Relaxed structures: Ti3Fe2Al

In Ti3Fe2Al, a fraction x of the Al atoms was replaced by In. Every composition used one cell of 12 atoms with 2 of these sites, and the atoms and the lattice relaxed.

Ti3Fe2Al (P4/mmm), relaxed in r2SCAN (VASP):
{"group": "P4/mmm", "cell": {"a": 2.936, "c": 9.597}, "sites": [["Al", "1d", 0.5, 0.5, 0.5], ["Fe", "2h", 0.5, 0.5, 0.1533], ["Ti", "1a", 0, 0, 0], ["Ti", "2g", 0, 0, 0.3063]]}

Ti3Fe2Al (P4/mmm), relaxed in PBEsol (VASP):
{"group": "P4/mmm", "cell": {"a": 2.905, "c": 9.602}, "sites": [["Al", "1d", 0.5, 0.5, 0.5], ["Fe", "2h", 0.5, 0.5, 0.1525], ["Ti", "1a", 0, 0, 0], ["Ti", "2g", 0, 0, 0.304]]}

Ti3Fe2Al (P4/mmm), relaxed in BEEF-vdW (VASP):
{"group": "P4/mmm", "cell": {"a": 2.949, "c": 9.654}, "sites": [["Al", "1d", 0.5, 0.5, 0.5], ["Fe", "2h", 0.5, 0.5, 0.1537], ["Ti", "1a", 0, 0, 0], ["Ti", "2g", 0, 0, 0.3064]]}

Ti6Fe4AlIn (I4/mmm), relaxed in PBEsol (VASP):
{"group": "I4/mmm", "cell": {"a": 4.064, "c": 20.477}, "sites": [["Al", "2a", 0, 0, 0], ["Fe", "4e", 0, 0, 0.1776], ["Fe", "4e", 0, 0, 0.322], ["In", "2b", 0, 0, 0.5], ["Ti", "4d", 0, 0.5, 0.25], ["Ti", "8g", 0, 0.5, 0.1055]]}

Ti6Fe4AlIn (I4/mmm), relaxed in BEEF-vdW (VASP):
{"group": "I4/mmm", "cell": {"a": 4.128, "c": 20.65}, "sites": [["Al", "2a", 0, 0, 0], ["Fe", "4e", 0, 0, 0.1774], ["Fe", "4e", 0, 0, 0.3224], ["In", "2b", 0, 0, 0.5], ["Ti", "4d", 0, 0.5, 0.25], ["Ti", "8g", 0, 0.5, 0.1048]]}

Ti3Fe2In (P4/mmm), relaxed in r2SCAN (VASP):
{"group": "P4/mmm", "cell": {"a": 2.915, "c": 10.512}, "sites": [["Fe", "2h", 0.5, 0.5, 0.1414], ["In", "1d", 0.5, 0.5, 0.5], ["Ti", "1a", 0, 0, 0], ["Ti", "2g", 0, 0, 0.2829]]}

Ti3Fe2In (P4/mmm), relaxed in PBEsol (VASP):
{"group": "P4/mmm", "cell": {"a": 2.891, "c": 10.407}, "sites": [["Fe", "2h", 0.5, 0.5, 0.1417], ["In", "1d", 0.5, 0.5, 0.5], ["Ti", "1a", 0, 0, 0], ["Ti", "2g", 0, 0, 0.2832]]}

Ti3Fe2In (P4/mmm), relaxed in BEEF-vdW (VASP):
{"group": "P4/mmm", "cell": {"a": 2.936, "c": 10.558}, "sites": [["Fe", "2h", 0.5, 0.5, 0.1416], ["In", "1d", 0.5, 0.5, 0.5], ["Ti", "1a", 0, 0, 0], ["Ti", "2g", 0, 0, 0.2829]]}
